Computed properties of SnBi2Se2Te2 (Imm2)

SnBi2Se2Te2 was derived from SnSb2Se2Te2 (Imm2; itself made from GeSb2Te4 by substitution) by replacing Sb by Bi.

Structure relaxed by r2SCAN in the program VASP. Relaxed separately: PBEsol (GPAW) and the machine-learned potential PET-MAD-S 1.6.

Computing times, on virtual CPUs of a shared Intel Xeon server
Method | k-points | One run
r2SCAN (VASP) | 9×9×9 | not given
r2SCAN (GPAW) | 9×9×9 | 10 min on 8 CPUs
PBEsol (GPAW) | 9×9×9 | 2.7 min on 8 CPUs
HSE06 (VASP) | 5×5×5 | not given
PET-MAD-S 1.6 | n/a | under 1 s on 1 CPU
One run is the wall time to compute the 7-atom cell from scratch, at fixed geometry with those k-points, plus any analysis of its bands, orbitals and charges, which differs between methods.

A machine-learned potential finds that this structure, once disturbed, distorts and gains at least 10 meV per atom.

Method | Formation energy (eV/atom) | Volume per atom (Å³)
r2SCAN | −0.230 | 33.00
PBEsol | −0.198 | 31.25
PET-MAD-S 1.6 | −0.246 | 32.91

It has no band gap in r2SCAN.

At 0 K, PET-MAD-S 1.6 finds it unstable, with imaginary vibration at the zone centre (down to 66i cm⁻¹).

The crystal is orthorhombic (Imm2). Its primitive cell in extended XYZ format, in Å:
7
Lattice="-3.0334 3.0792 6.1822 3.0334 -3.0792 6.1822 3.0334 3.0792 -6.1822" pbc="T T T"
Se 0 3.079 6.014
Se 0 0 9.178
Sn 0 0 0.125
Bi 0 0 6.502
Bi 0 3.079 3.173
Te 0 0 3.01
Te 3.033 0 6

Sn has 2 Se at 3.05 and 3 Te at 2.89 to 3.09 Å.